Relaxed structures: Si6C5Ge

One point defect at a time was put into Si6C5Ge: Si vacancy (site 2 of 6); C-on-Si antisite (site 3 of 6); Si vacancy (site 4 of 6). The perfect cell has 36 atoms. Its lattice was held, and the atoms relaxed.

A neutral Si vacancy (site 2 of 6) in Si6C5Ge (P1), 36-atom cell, relaxed in PBEsol:
35
Lattice="1.4898 3.1317 -6.3063 -7.0747 -1.5684 -0.0008 -1.4888 6.2742 6.3119" pbc="T T T"
Si -4.92 1.564 -4.436
C -4.03 3.14 -4.373
Si -0.264 1.557 -3.162
Si -0.259 4.715 -3.152
C -6.288 1.56 -3.072
C -6.274 4.721 -3.064
Si -2.951 6.228 -2.345
C -1.675 1.344 -2.048
C -1.676 4.934 -2.043
Si -5.526 1.584 -1.372
Si -5.51 4.695 -1.338
C -4.476 0.001 -1.194
C -4.464 6.271 -1.124
C -4.677 3.128 -0.983
Si -0.864 1.531 -0.427
Si -0.859 4.735 -0.43
Si -0.902 7.844 -0.439
C -6.97 1.572 -0.066
C -6.905 7.79 -0.058
C -6.931 4.746 0.005
Si -4.288 0.029 0.65
Si -4.207 3.079 0.737
Si -4.124 6.297 0.718
Ge -2.555 4.649 1.038
Ge -2.544 1.487 1.068
Ge -2.563 7.966 1.076
Si -6.435 1.569 1.867
Si -6.376 4.709 1.888
C -5.344 3.122 2.207
C -5.319 6.281 2.172
Si -1.779 4.7 3.129
C -7.757 4.689 3.208
Si -4.424 6.31 3.943
C -3.339 4.697 4.206
Si -7 4.692 4.931

A neutral C-on-Si antisite (site 3 of 6) in Si6C5Ge (P1), 36-atom cell, relaxed in PBEsol:
36
Lattice="1.4898 3.1317 -6.3063 -7.0747 -1.5684 -0.0008 -1.4888 6.2742 6.3119" pbc="T T T"
Si -4.908 1.567 -4.389
C -3.853 3.144 -4.131
Si -0.259 1.605 -3.148
Si -0.259 4.667 -3.099
C -6.313 4.703 -3.047
C -6.207 1.566 -2.837
Si -2.966 6.268 -2.35
Si -2.993 3.097 -2.348
C -1.845 1.56 -2.103
C -1.881 4.692 -2.087
C -5.517 1.565 -1.396
Si -5.52 4.663 -1.339
C -4.612 0.207 -1.184
C -4.608 2.919 -1.167
C -4.47 6.277 -1.129
Si -0.823 1.591 -0.477
Si -0.844 4.669 -0.454
Si -0.891 7.848 -0.428
C -6.754 1.566 -0.267
C -6.943 4.703 -0.043
Si -4.195 0.104 0.661
Si -4.196 3.023 0.682
Si -4.08 6.275 0.722
Ge -2.559 4.587 1.021
Ge -2.452 1.564 1.086
Ge -2.566 7.952 1.065
Si -6.409 1.566 1.872
Si -6.413 4.703 1.879
C -5.356 3.128 2.179
C -5.332 6.267 2.16
Si -1.807 4.702 3.133
C -7.81 4.703 3.229
Si -4.483 6.31 3.952
C -3.369 4.721 4.224
Si -7.016 4.746 4.952
C -8.412 4.707 6.269

A neutral Si vacancy (site 4 of 6) in Si6C5Ge (P1), 36-atom cell, relaxed in PBEsol:
35
Lattice="1.4898 3.1317 -6.3063 -7.0747 -1.5684 -0.0008 -1.4888 6.2742 6.3119" pbc="T T T"
Si -3.682 2.446 -5.615
C -3.761 3.312 -4.043
Si -0.289 1.593 -3.184
Si -0.261 4.683 -3.185
C -6.301 4.713 -3.059
C 0.641 3.126 -2.846
Si -2.935 3.147 -2.357
Si -2.897 6.292 -2.346
C -1.847 1.569 -2.073
C -1.813 4.732 -2.055
Si -5.475 4.701 -1.362
Si -5.465 1.541 -1.335
C -4.448 6.289 -1.181
C -4.487 -0.059 -1.115
C -4.454 3.12 -1.119
Si -0.873 1.598 -0.413
Si -0.834 4.746 -0.41
Si -0.779 7.921 -0.377
C -6.921 1.592 0.024
C -6.865 4.748 -0.048
Si -4.07 3.037 0.73
Si -4.135 6.437 0.716
Ge -2.661 1.237 1.043
Ge -2.586 4.756 1.022
Ge -2.583 8.235 1.035
Si -6.326 4.746 1.836
Si -6.376 1.6 1.939
C -5.307 3.158 2.173
C -5.167 6.129 2.226
Si -1.78 4.707 3.104
C -0.721 6.283 3.06
Si -4.424 6.265 3.988
C -3.26 4.726 4.274
Si -6.964 4.702 4.69
C -8.248 4.818 6.044
